Relaxed structures: Cu2CdSnS3Se

The Cu and Sn atoms of Cu2CdSnS3Se were arranged in different patterns on the sites that they share. All patterns used one cell of 16 atoms with 6 of these sites, and the atoms and the lattice relaxed.

Cu2CdSnS3Se (Cm), Cm order with 67% unlike pairs, relaxed in r2SCAN (VASP):
{"group": "Cm", "cell": {"a": 7.985, "b": 7.992, "c": 6.789, "beta": 125.66}, "sites": [["Cd", "2a", 0.0061, 0.5, 0.5205], ["Cu", "4b", 0.4988, 0.2643, 0.9993], ["S", "2a", 0.1127, 0, 0.2363], ["S", "4b", 0.1463, 0.24, 0.7908], ["Se", "2a", 0.1201, 0.5, 0.2254], ["Sn", "2a", 0.0122, 0, 0.5144]]}

Cu2CdSnS3Se (Cm), Cm order with 67% unlike pairs, relaxed in PBEsol (VASP):
{"group": "Cm", "cell": {"a": 7.921, "b": 7.924, "c": 6.75, "beta": 125.59}, "sites": [["Cd", "2a", 0.0062, 0.5, 0.5207], ["Cu", "4b", 0.4988, 0.2645, 0.999], ["S", "2a", 0.1133, 0, 0.2333], ["S", "4b", 0.1479, 0.2421, 0.7944], ["Se", "2a", 0.1161, 0.5, 0.2217], ["Sn", "2a", 0.0122, 0, 0.5143]]}

Cu2CdSnS3Se (Cm), Cm order with 50% unlike pairs, relaxed in r2SCAN (VASP):
{"group": "Cm", "cell": {"a": 11.164, "b": 8.021, "c": 7.934, "beta": 90.33}, "sites": [["Cd", "2a", 0.2393, 0, 0.7014], ["Cd", "2a", 0.2425, 0.5, 0.2824], ["Cu", "2a", 0.2358, 0, 0.2762], ["Cu", "2a", 0.2421, 0.5, 0.7525], ["Cu", "4b", 0.4916, 0.238, 0.4986], ["S", "2a", 0.3649, 0.5, 0.9912], ["S", "2a", 0.3826, 0, 0.4707], ["S", "4b", 0.1176, 0.2319, 0.2647], ["S", "4b", 0.1197, 0.2718, 0.7344], ["Se", "2a", 0.3574, 0, 0.01], ["Se", "2a", 0.3858, 0.5, 0.5313], ["Sn", "4b", 0.0075, 0.2463, 0.9974]]}

Cu2CdSnS3Se (Cm), Cm order with 50% unlike pairs, relaxed in PBEsol (VASP):
{"group": "Cm", "cell": {"a": 11.094, "b": 7.92, "c": 7.907, "beta": 90.29}, "sites": [["Cd", "2a", 0.2413, 0, 0.7067], ["Cd", "2a", 0.2441, 0.5, 0.2783], ["Cu", "2a", 0.2354, 0, 0.2768], ["Cu", "2a", 0.2422, 0.5, 0.7517], ["Cu", "4b", 0.4926, 0.2374, 0.4986], ["S", "2a", 0.3611, 0.5, 0.9887], ["S", "2a", 0.3818, 0, 0.4716], ["S", "4b", 0.1175, 0.2321, 0.2698], ["S", "4b", 0.12, 0.2722, 0.7285], ["Se", "2a", 0.3541, 0, 0.014], ["Se", "2a", 0.3856, 0.5, 0.5304], ["Sn", "4b", 0.0088, 0.246, 0.997]]}

Cu2CdSnS3Se (Cc), relaxed in PBEsol (VASP):
{"group": "Cc", "cell": {"a": 11.048, "b": 7.945, "c": 7.878, "beta": 90.32}, "sites": [["Cd", "4a", 0.4899, 0.2726, 0.2425], ["Cu", "4a", 0.2647, 0.4863, 0.498], ["Cu", "4a", 0.4926, 0.2618, 0.7625], ["S", "4a", 0.1227, 0.2766, 0.483], ["S", "4a", 0.362, 0.4769, 0.7503], ["S", "4a", 0.3774, 0.0192, 0.7495], ["Se", "4a", 0.1211, 0.2811, 0.0192], ["Sn", "4a", 0.2312, 0.0051, 0.4979]]}
